ZrVAl2 (I4/mmm)

ZrVAl2 was derived from TiVAl2 (I4/mmm) by replacing Ti by Zr.

We optimised the atoms and lattice with plane-wave r2SCAN in our DFT code, keeping the symmetry. For comparison we relaxed it with the hybrid HSE06 (our DFT code).

Computing times, on virtual CPUs of a shared Intel Xeon server
Method | k-points | One run
r2SCAN (our DFT code) | 14×14×14 | 77 s on 1 CPU
OFR2 (VASP) | 14×14×14 | not given
MS2 (GPAW) | 14×14×14 | not given
HSE06 (our DFT code) | 11×11×11 | 64 s on 6 CPUs
One run is the wall time to compute the 4-atom cell from scratch, at fixed geometry with those k-points, plus any analysis of its bands, orbitals and charges, which differs between methods.

The plasma energy is the unscreened one, from the bands' slopes on the Fermi surface, which was sampled on a fine grid of its own, and not on the k-mesh. It is not the plasmon's energy, which is shifted by transitions between bands. Among metals that have been measured, Drude fits to optical data mostly come within 10% of such values for simple and noble metals. They are up to about 40% lower for transition metals and their compounds, and lower still for strongly correlated ones. The mean over directions is a root mean square. The resistivity is only the part that phonons cause in a perfect, ordered crystal, by the Boltzmann equation with harmonic phonons and no thermal expansion. In tests, half of 74 compounds measured 1.1 to 2 times r2SCAN's value, or 1.2 to 2.1 times PBEsol's, in part from their defects. A quarter measured more, carbides often several times as much, and a few about a third less than was computed. The mean over directions is the inverse of the mean conductivity, and is near a polycrystal's value. HSE06 tends to make a metal's bands too wide and its moments too large, so a GGA is often nearer to measurement.

data_ZrVAl2
_symmetry_space_group_name_H-M 'I4/mmm'
_symmetry_Int_Tables_number 139
_cell_length_a 4.039
_cell_length_b 4.039
_cell_length_c 8.181
_cell_angle_alpha 90
_cell_angle_beta 90
_cell_angle_gamma 90
loop_
_atom_site_label
_atom_site_fract_x
_atom_site_fract_y
_atom_site_fract_z
Al1 0 0.5 0.25
Zr1 0 0 0
V1 0 0 0.5

At 0 K, r2SCAN finds no imaginary vibration in a supercell of 500 atoms, though HSE06 finds it unstable, with imaginary vibration at the zone centre (down to 44i cm⁻¹).

Formation energy (eV/atom): r2SCAN gives −0.323, HSE06 gives −0.360
Volume per atom (Å³): r2SCAN gives 16.68, HSE06 gives 16.64
Resistivity from phonons at 300 K (mean over directions), in μΩ cm: r2SCAN gives 18.6
Drude plasma energy (mean over directions), in eV: r2SCAN gives 4.30

It has no band gap in r2SCAN, and the states at the Fermi level are mainly V d and Zr d. It has none in HSE06 either.